Monoclinic Fe2Te from first principles

Fe2Te was modelled from Ti2Te (C2/m) by replacing Ti by Fe.

How was it computed?
PBEsol: plane-wave DFT (GPAW), gave the structure
HSE06: hybrid DFT (VASP), at the PBEsol geometry
PET-OMat-S: machine-learned potential, relaxed for itself
SCAN+rVV10: meta-GGA DFT (VASP), at the PBEsol geometry

Computing times, on virtual CPUs of a shared AMD EPYC server
Method | k-points | One run
PBEsol (GPAW) | 9×9×3 | 9.8 min on 8 CPUs
SCAN+rVV10 (VASP) | 9×9×3 | not given
r2SCAN (VASP) | 9×9×3 | not given
HSE06 (VASP) | 5×5×2 | not given
PET-OMat-S | n/a | under 1 s on 1 CPU
One run is the wall time to compute the 12-atom cell from scratch, at fixed geometry with those k-points, plus any analysis of its bands, orbitals and charges, which differs between methods.

The cell's proportions changed by 38% as it relaxed. SCAN+rVV10 is the meta-GGA SCAN with nonlocal correlation for dispersion forces. The density of states is a broadened average over interpolated bands, and can be 20% or more from the value at the Fermi level itself. The spins were started parallel, and another order may lie lower.

Where are the atoms?
data_Fe2Te
_symmetry_space_group_name_H-M 'C2/m'
_symmetry_Int_Tables_number 12
_cell_length_a 12.679
_cell_length_b 3.927
_cell_length_c 7.798
_cell_angle_alpha 90
_cell_angle_beta 97.51
_cell_angle_gamma 90
loop_
_atom_site_label
_atom_site_fract_x
_atom_site_fract_y
_atom_site_fract_z
Fe1 0.0797 0 0.4293
Fe2 0.2156 0 0.2266
Fe3 0.2582 0 0.5852
Fe4 0.4038 0 0.3848
Te1 0.841 0 0.1422
Te2 0.5671 0 0.207

What does the calculation predict?
Property | Method and value
Formation energy (eV/atom) | PBEsol gives 0.057, PET-OMat-S gives 0.067
Spin moment per atom (μB) | PBEsol gives 1.49, HSE06 gives 1.97, SCAN+rVV10 gives 1.76
Volume per atom (Å³) | PBEsol gives 16.04, PET-OMat-S gives 16.88
Bulk modulus (GPa) | PET-OMat-S gives 65
Density of states within 0.4 eV of E_F (states/eV per atom) | PBEsol gives 0.91, SCAN+rVV10 gives 0.65

It has no band gap in PBEsol, and the states at the Fermi level are mainly Fe d.

What is known of its stability?
At 0 K, PET-OMat-S finds no imaginary vibration in a supercell of 48 atoms. In PBEsol it is unstable against its elements.